Trigonal Sr2GeTiO6 from first principles

Sr2GeTiO6 was built from Sr2PbMnO6 (P3m1; itself made from BaMnO3 by substitution) by replacing Pb by Ge, then replacing Mn by Ti.

Structure relaxed by PBEsol in a DFT program. Also run on that structure: the hybrid HSE03 and r2SCAN+rVV10. Relaxed separately: the machine-learned potential SevenNet-l3i5.

Computing times, on virtual CPUs of a shared Intel Xeon (Granite Rapids) server
Method | k-points | One run
PBEsol | 6×6×6 | 11 s on 1 CPU
r2SCAN+rVV10 | 6×6×6 | 34 s on 1 CPU
HSE03 | 4×4×4 | 1.7 min on 2 CPUs
SevenNet-l3i5 | n/a | under 1 s on 1 CPU
One run is the wall time to compute the 10-atom cell from scratch, at fixed geometry with those k-points, plus any analysis of its bands, orbitals and charges, which differs between methods.

A machine-learned potential finds that this structure, once disturbed, distorts and gains at least 151 meV per atom.

The crystal is trigonal (P-3m1). Its primitive cell in extended XYZ format, in Å:
10
Lattice="5.5096 0 0 -2.7548 4.7715 0 0 0 4.9035" pbc="T T T"
O -1.457 4.022 3.578
O 0 1.499 3.578
O 1.457 4.022 3.578
O 4.211 0.75 1.024
O 2.755 3.272 1.024
O 1.298 0.75 1.024
Ti 0 0 2.301
Sr 2.755 1.59 3.787
Sr 0 3.181 0.814
Ge 0 0 4.753

Ti has 2 Ge at 2.45 and 6 O at 1.97 Å.

Property | Method and value
Band gap (eV) | PBEsol gives 2.43, HSE03 gives 3.90, r2SCAN+rVV10 gives 2.91
Formation energy (eV/atom) | PBEsol gives −2.599
Volume per atom (Å³) | PBEsol gives 12.89, SevenNet-l3i5 gives 13.63
Harmonic-mean hole mass (m_e) | PBEsol gives 1.72, r2SCAN+rVV10 gives 1.76
Highest TO phonon at Γ (cm⁻¹) | PBEsol gives 674, SevenNet-l3i5 gives 674

In PBEsol the gap is direct; the valence edge is mainly O p; the conduction edge is mainly Ti d.

At 0 K, PBEsol finds it unstable, with imaginary vibration at the zone centre (down to 90i cm⁻¹).